LiSr2AgSb2 (P-6m2)

LiSr2AgSb2 was derived from LiSr2AgP2 (P-6m2) by replacing P by Sb.

How was it computed?
VASP relaxed the cell in r2SCAN, with PBE PAW potentials (Li_sv, Sr_sv, Ag, Sb), a 520 eV cutoff, Gaussian smearing of 0.02 eV. That geometry also served for the hybrid HSE06 (VASP).

Computing times, on virtual CPUs of a shared Intel Xeon server
Method | k-points | One run
r2SCAN (VASP) | 6×6×3 | 1.7 min on 1 CPU
r2SCAN+D4 (VASP) | 6×6×3 | 1.8 min on 1 CPU
HSEsol (VASP) | 4×4×2 | 5.4 min on 2 CPUs
HSE06 (VASP) | 4×4×2 | 7.7 min on 2 CPUs
One run is the wall time to compute the 6-atom cell from scratch, at fixed geometry with those k-points, plus any analysis of its bands, orbitals and charges, which differs between methods. Semilocal runs correct the energies, forces and stresses of HSE06 (VASP) for a coarse k-mesh, and a single run's time leaves them out.

Spin-orbit coupling is left out of the gap, though the crystal holds Sb. A mobility here is the drift mobility that phonons alone allow, with no impurities, defects or alloy disorder; a Hall mobility can be 0.6 to 2 times that. It is from the Boltzmann equation at the r2SCAN geometry, with bands fitted to a separate HSE06 run and spin–orbit coupling added. The phonons and couplings are PBEsol's, as the program for them takes no meta-GGA. The phonons are adjusted to match the speeds of sound and zone-centre vibrations of r2SCAN (VASP), and PBEsol's permittivity is lowered by a rule tuned to measured ones. In tests with r2SCAN the mobility was 0.7 to 1.2 times the highest measured one for the purest crystals (Si, Ge, GaAs and InP). Across 33 crystals this ratio was typically 1.3, as it was with PBEsol, and between 0.8 and 5 in four cases out of five. A change of under about 10% can be numerical. The HSE06 k-mesh is coarse, which can put its gap about 0.05 eV off.

What does the calculation predict?
Band gap (eV): r2SCAN gives 0.65, HSE06 gives 0.89
Formation energy (eV/atom): r2SCAN gives −1.006
Volume per atom (Å³): r2SCAN gives 28.43
Electron mobility at 300 K (mean over directions), in cm²/(V s): r2SCAN gives 108.7

In r2SCAN the gap is indirect; the valence edge is mainly Sb p and Ag d. AM05 in the program VASP disagrees on the band gap, giving 0.29 eV. PBEsol in the program Quantum ESPRESSO disagrees on the band gap, giving 0.30 eV.

What is known of its stability?
At 0 K, r2SCAN finds no imaginary vibration at the zone centre, though the machine-learned potential MACE-MPA-0 finds a vibration that is very soft or unstable.

Where are the atoms?
The crystal is hexagonal (P-6m2). Its primitive cell in POSCAR format:
LiSr2AgSb2
1.0
4.7853 0 0
-2.3926 4.1442 0
0 0 8.603
Li Sb Sr Ag
1 2 2 1
Direct
0 0 0
0 0 0.5
0.6667 0.3333 0
0.3333 0.6667 0.2498
0.3333 0.6667 0.7502
0.6667 0.3333 0.5